Relaxed structures: VPtTe4

In VPtTe4, every Pt atom was replaced by Ti, Mo or Sn. Each began in the structure of VPtTe4, and the atoms and the lattice relaxed within its symmetry.

VPtTe4 (P2/m), spin-polarized, unstable to distortion according to a learned potential, relaxed in rVV10:
{"group": "P2/m", "cell": {"a": 5.946, "b": 3.935, "c": 6.979, "beta": 90.86}, "sites": [["Pt", "1f", 0, 0.5, 0.5], ["Te", "2m", 0.2498, 0, 0.3344], ["Te", "2n", 0.2624, 0.5, 0.8353], ["V", "1a", 0, 0, 0]]}

VTiTe4 (P2/m), spin-polarized, relaxed in rVV10:
{"group": "P2/m", "cell": {"a": 6.579, "b": 3.767, "c": 6.595, "beta": 90.14}, "sites": [["Te", "2m", 0.3303, 0, 0.7386], ["Te", "2n", 0.1634, 0.5, 0.2571], ["Ti", "1e", 0.5, 0.5, 0], ["V", "1a", 0, 0, 0]]}

VMoTe4 (P2/m), unstable to distortion according to a learned potential, relaxed in rVV10 (doubtful):
{"group": "P2/m", "cell": {"a": 6.29, "b": 3.622, "c": 6.971, "beta": 90.1}, "sites": [["Mo", "1e", 0.5, 0.5, 0], ["Te", "2m", 0.3277, 0, 0.2578], ["Te", "2n", 0.1605, 0.5, 0.7465], ["V", "1a", 0, 0, 0]]}

VSnTe4 (P2/m), spin-polarized, not the ground state, relaxed in rVV10:
{"group": "P2/m", "cell": {"a": 6.235, "b": 3.87, "c": 7.529, "beta": 94.95}, "sites": [["Sn", "1f", 0, 0.5, 0.5], ["Te", "2m", 0.2749, 0, 0.3006], ["Te", "2n", 0.2552, 0.5, 0.863], ["V", "1a", 0, 0, 0]]}

VSnTe4 (P2/m), held on the lattice of VPtTe4, spin-polarized, relaxed in rVV10:
{"group": "P2/m", "cell": {"a": 5.945, "b": 3.935, "c": 6.98, "beta": 90.86}, "sites": [["Sn", "1f", 0, 0.5, 0.5], ["Te", "2m", 0.288, 0, 0.3014], ["Te", "2n", 0.2675, 0.5, 0.8556], ["V", "1a", 0, 0, 0]]}
